Relaxed structures: Ba3CdTa2O9

In Ba3CdTa2O9, every Ta atom was replaced by V, Nb or Sb. Each began in the structure of Ba3CdTa2O9, and the atoms and the lattice relaxed within its symmetry.

Ba3CdNb2O9 (P-3m1), relaxed in PBE (GPAW):
{"group": "P-3m1", "cell": {"a": 5.932, "c": 7.33}, "sites": [["Ba", "1a", 0, 0, 0], ["Ba", "2d", "1/3", "2/3", 0.6709], ["Cd", "1b", 0, 0, 0.5], ["Nb", "2d", "1/3", "2/3", 0.1705], ["O", "3e", 0, 0.5, 0], ["O", "6i", 0.1771, 0.3543, 0.3131]]}

Ba3CdV2O9 (P-3m1), held on the lattice of Ba3CdTa2O9, relaxed in PBE (GPAW):
{"group": "P-3m1", "cell": {"a": 5.941, "c": 7.345}, "sites": [["Ba", "1a", 0, 0, 0], ["Ba", "2d", "1/3", "2/3", 0.7084], ["Cd", "1b", 0, 0, 0.5], ["O", "3e", 0, 0.5, 0], ["O", "6i", 0.1821, 0.3643, 0.3063], ["V", "2d", "1/3", "2/3", 0.1829]]}
